Relaxed structures: Ti4MoAl3

The amount of Nb in strained Ti4MoAl3 was varied, by putting it in place of one Ti atom (next to 6 Al and 8 Ti) in cells of 32, 16 and 8 atoms. In each cell the atoms and the lattice normal to the strained plane relaxed.

Ti4MoAl3 (Cm), under -3% of biaxial strain in the (100) plane (on the ordered crystal's own axes), relaxed in PBEsol (Quantum ESPRESSO):
{"group": "Cm", "cell": {"a": 10.334, "b": 8.85, "c": 2.724, "beta": 96.85}, "sites": [["Al", "2a", 0.4962, 0, 0.8687], ["Al", "4b", 0.1322, 0.2372, 0.8118], ["Mo", "2a", 0.2508, 0, 0.4556], ["Ti", "2a", 0.2444, 0.5, 0.4614], ["Ti", "2a", 0.4838, 0.5, 0.0412], ["Ti", "4b", 0.3802, 0.2413, 0.2748]]}

Ti4MoAl3 (Cm), under -3% of biaxial strain in the (100) plane (on the ordered crystal's own axes), relaxed in r2SCAN (VASP):
{"group": "Cm", "cell": {"a": 10.461, "b": 8.85, "c": 2.725, "beta": 97.25}, "sites": [["Al", "2a", 0.4972, 0, 0.8657], ["Al", "4b", 0.1318, 0.2377, 0.8127], ["Mo", "2a", 0.2506, 0, 0.4629], ["Ti", "2a", 0.2437, 0.5, 0.4611], ["Ti", "2a", 0.4841, 0.5, 0.0387], ["Ti", "4b", 0.3804, 0.2405, 0.2731]]}

Nb substituting for Ti (next to 6 Al and 8 Ti) in Ti4MoAl3 (Cm), under -3% of biaxial strain in the (100) plane (on the ordered crystal's own axes), 6.25% Nb, relaxed in PBEsol (Quantum ESPRESSO):
32
Lattice="-4.4251 -5.031 -4.9431 4.4251 -5.031 -4.9431 -4.4251 -5.8549 5.3501" pbc="T T T"
Mo 0 -9.028 -7.358
Ti -2.142 -6.888 -6.087
Ti 2.142 -6.888 -6.087
Ti -2.141 -9.606 -5.99
Ti -2.143 -12.33 -5.891
Al 0 -5.374 -4.977
Al 0 -8.096 -4.881
Al -2.328 -8.359 -3.452
Al -2.312 -5.638 -3.545
Al 2.312 -5.638 -3.545
Al -2.326 -11.085 -3.356
Ti 0 -3.989 -2.48
Ti 0 -6.71 -2.392
Nb 0 -9.43 -2.306
Mo -4.425 -6.722 -2.317
Mo -4.425 -9.449 -2.208
Mo -4.425 -12.162 -2.111
Ti -2.285 -4.575 -1.046
Ti -2.282 -7.299 -0.948
Ti -6.575 -10.025 -0.85
Ti -2.275 -10.025 -0.85
Ti 0 -2.654 -0.088
Ti 0 -5.367 0.02
Ti 0 -8.104 0.122
Al -4.425 -5.794 0.161
Ti 0 -10.827 0.252
Al -4.425 -8.512 0.274
Al -2.097 -3.328 1.491
Al -2.099 -6.054 1.587
Al -6.743 -8.773 1.697
Al -2.108 -8.773 1.697
Ti -4.425 -7.106 2.766

Nb substituting for Ti (next to 6 Al and 8 Ti) in Ti4MoAl3 (Cm), under -3% of biaxial strain in the (100) plane (on the ordered crystal's own axes), 12.5% Nb, relaxed in PBEsol (Quantum ESPRESSO):
16
Lattice="0 5.443 -0.2095 -4.4251 -0.4175 5.1504 4.4251 -0.4175 5.1504" pbc="T T T"
Mo 0 3.744 2.422
Mo 0 1.019 2.531
Ti -2.148 3.173 3.803
Ti 2.148 3.173 3.803
Ti -2.154 0.452 3.896
Ti 2.154 0.452 3.896
Al 0 4.687 4.895
Al 0 1.966 5.005
Al -2.32 4.417 6.337
Al 2.32 4.417 6.337
Al -2.326 1.699 6.442
Al 2.326 1.699 6.442
Ti 0 3.367 7.495
Nb 0 0.634 7.582
Ti 0 1.921 10.004
Ti 0 -0.793 10.14

Nb substituting for Ti (next to 6 Al and 8 Ti) in Ti4MoAl3 (Cm), under -3% of biaxial strain in the (100) plane (on the ordered crystal's own axes), 25% Nb, relaxed in PBEsol (Quantum ESPRESSO):
8
Lattice="0 2.7219 -0.1196 -4.4251 -0.4454 5.1727 4.4251 -0.4454 5.1727" pbc="T T T"
Mo 0 0.994 2.541
Ti -2.172 0.436 3.923
Ti 2.172 0.436 3.923
Al 0 1.959 4.997
Al -2.329 1.668 6.465
Al 2.329 1.668 6.465
Nb 0 0.632 7.586
Ti 0 1.809 10.056

Nb substituting for Ti (next to 6 Al and 8 Ti) in Ti4MoAl3 (Cm), under -3% of biaxial strain in the (100) plane (on the ordered crystal's own axes), 25% Nb, relaxed in r2SCAN (VASP):
8
Lattice="0 2.7224 -0.134 -4.4251 -0.4697 5.2436 4.4251 -0.4697 5.2436" pbc="T T T"
Mo 0 1.004 2.574
Ti -2.162 0.412 3.973
Ti 2.162 0.412 3.973
Al 0 1.925 5.065
Al -2.33 1.631 6.536
Al 2.33 1.631 6.536
Nb 0 0.595 7.673
Ti 0 1.777 10.192
